Relaxed structures: Ga7AlAs8

Biaxial strain was applied to Ga7AlAs8 in the (100) plane. Positive strain is tensile. Indices refer to the conventional cell of the ordered crystal (Cm). On the cubic axes of the simpler crystal in which Al and Ga aren't told apart, (100) is of the type {111}. The atoms and the rest of the lattice relaxed, so that the only stress is the imposed one.

Ga7AlAs8 (Cm), -2% biaxial strain in the (100) plane, relaxed in PBE (GPAW):
{"group": "Cm", "cell": {"a": 14.208, "b": 7.988, "c": 6.917, "beta": 108.95}, "sites": [["Al", "2a", 0.4989, 0.5, 0.9993], ["As", "2a", 0.0633, 0, 0.3738], ["As", "2a", 0.0635, 0.5, 0.3757], ["As", "2a", 0.3135, 0, 0.8756], ["As", "2a", 0.3143, 0.5, 0.8763], ["As", "4b", 0.0633, 0.2487, 0.8764], ["As", "4b", 0.3135, 0.2501, 0.3757], ["Ga", "2a", 0.2489, 0, 0.4992], ["Ga", "2a", 0.2489, 0.5, 0.4996], ["Ga", "2a", 0.4991, 0, 0.999], ["Ga", "4b", 0.2489, 0.2502, 0.9991], ["Ga", "4b", 0.4991, 0.2502, 0.4996]]}

Ga7AlAs8 (Cm), -1% biaxial strain in the (100) plane, relaxed in PBE (GPAW):
{"group": "Cm", "cell": {"a": 14.162, "b": 8.07, "c": 6.988, "beta": 109.22}, "sites": [["Al", "2a", 0.4994, 0.5, 0.9997], ["As", "2a", 0.0627, 0, 0.3735], ["As", "2a", 0.063, 0.5, 0.3754], ["As", "2a", 0.313, 0, 0.8752], ["As", "2a", 0.3138, 0.5, 0.876], ["As", "4b", 0.0628, 0.2488, 0.876], ["As", "4b", 0.313, 0.25, 0.3754], ["Ga", "2a", 0.2494, 0, 0.4995], ["Ga", "2a", 0.2495, 0.5, 0.5], ["Ga", "2a", 0.4996, 0, 0.9993], ["Ga", "4b", 0.2494, 0.2502, 0.9995], ["Ga", "4b", 0.4996, 0.2502, 0.4999]]}

Ga7AlAs8 (Cm), +1% biaxial strain in the (100) plane, relaxed in PBE (GPAW):
{"group": "Cm", "cell": {"a": 14.078, "b": 8.233, "c": 7.129, "beta": 109.75}, "sites": [["Al", "2a", 0.4994, 0.5, 0.9996], ["As", "2a", 0.187, 0, 0.1245], ["As", "2a", 0.188, 0.5, 0.1255], ["As", "2a", 0.4379, 0, 0.6252], ["As", "2a", 0.4383, 0.5, 0.6271], ["As", "4b", 0.188, 0.25, 0.6253], ["As", "4b", 0.4383, 0.2511, 0.1248], ["Ga", "2a", 0.2495, 0, 0.4993], ["Ga", "2a", 0.2497, 0.5, 0.4999], ["Ga", "2a", 0.4995, 0, 0], ["Ga", "4b", 0.2496, 0.2498, 0.9999], ["Ga", "4b", 0.4995, 0.2501, 0.4995]]}

Ga7AlAs8 (Cm), +2% biaxial strain in the (100) plane, relaxed in PBE (GPAW):
{"group": "Cm", "cell": {"a": 14.041, "b": 8.314, "c": 7.2, "beta": 110.01}, "sites": [["Al", "2a", 0.4989, 0.5, 0.9992], ["As", "2a", 0.1874, 0, 0.1248], ["As", "2a", 0.1885, 0.5, 0.1258], ["As", "2a", 0.4384, 0, 0.6255], ["As", "2a", 0.4388, 0.5, 0.6273], ["As", "4b", 0.1885, 0.25, 0.6256], ["As", "4b", 0.4387, 0.2511, 0.1251], ["Ga", "2a", 0.249, 0, 0.4989], ["Ga", "2a", 0.2492, 0.5, 0.4996], ["Ga", "2a", 0.499, 0, 0.9996], ["Ga", "4b", 0.2492, 0.2497, 0.9996], ["Ga", "4b", 0.499, 0.2501, 0.4993]]}

Ga7AlAs8 (Cm), +2% biaxial strain in the (100) plane, other dimensions held, relaxed in PBE (GPAW):
{"group": "Cm", "cell": {"a": 14.151, "b": 8.314, "c": 7.2, "beta": 109.84}, "sites": [["Al", "2a", 0.4992, 0.5, 0.9995], ["As", "2a", 0.1872, 0, 0.1246], ["As", "2a", 0.1882, 0.5, 0.1256], ["As", "2a", 0.4381, 0, 0.6253], ["As", "2a", 0.4385, 0.5, 0.6272], ["As", "4b", 0.1882, 0.25, 0.6254], ["As", "4b", 0.4384, 0.2511, 0.1249], ["Ga", "2a", 0.2493, 0, 0.4991], ["Ga", "2a", 0.2495, 0.5, 0.4998], ["Ga", "2a", 0.4993, 0, 0.9998], ["Ga", "4b", 0.2494, 0.2498, 0.9998], ["Ga", "4b", 0.4993, 0.2501, 0.4995]]}
